ZrSn2 (P6422)

ZrSn2 was derived from NbSn2 (Fddd) by relaxing it anew from a structure of space group P6422, then replacing Nb by Zr.

We optimised the atoms and lattice with plane-wave PBEsol in GPAW, keeping the symmetry. We then ran the hybrid HSE06 (VASP) on the result. For comparison we relaxed it with the machine-learned potential MACE-MPA-0 and r2SCAN (VASP).

Computing times, on virtual CPUs of a shared Intel Xeon server
Method | k-points | One run
PBEsol (GPAW) | 7×7×4 | 3.3 min on 2 CPUs
r2SCAN (VASP) | 7×7×4 | not given
HSE06 (VASP) | 6×6×4 | not given
MACE-MPA-0 | n/a | under 1 s on 1 CPU
One run is the wall time to compute the 9-atom cell from scratch, at fixed geometry with those k-points, plus any analysis of its bands, orbitals and charges, which differs between methods. HSE06 (VASP) takes its exact exchange from every second k-point along each axis.

HSE06 tends to make a metal's bands too wide and its moments too large, so a GGA is often nearer to measurement. The density of states is a broadened average over interpolated bands, and can be 20% or more from the value at the Fermi level itself.

The crystal is hexagonal (P6422). Its primitive cell in extended XYZ format, in Å:
9
Lattice="5.4775 0 0 -2.7387 4.7436 0 0 0 7.628" pbc="T T T"
Zr 2.739 0 0
Zr 1.369 2.372 5.085
Zr -1.369 2.372 2.543
Sn 0 1.59 0
Sn 4.1 0.795 5.085
Sn 1.362 3.949 2.543
Sn 2.739 3.153 0
Sn -1.362 3.949 5.085
Sn 1.377 0.795 2.543

Method | Formation energy (eV/atom) | Volume per atom (Å³) | Bulk modulus (GPa) | Density of states at E_F (states/eV per atom)
PBEsol | −0.535 | 22.02 | n/a | 0.44
HSE06 | n/a | n/a | n/a | 0.34
MACE-MPA-0 | −0.401 | 23.33 | 91 | n/a
r2SCAN | −0.431 | 22.76 | n/a | 0.42

It has no band gap in PBEsol, and the states at the Fermi level are mainly Zr d and Sn p. It has none in HSE06 either.

A sample of this composition has been made, with a cell that fits Fddd (Pérez et al., 2008).

At 0 K, MACE-MPA-0 finds no imaginary vibration in a supercell of 72 atoms.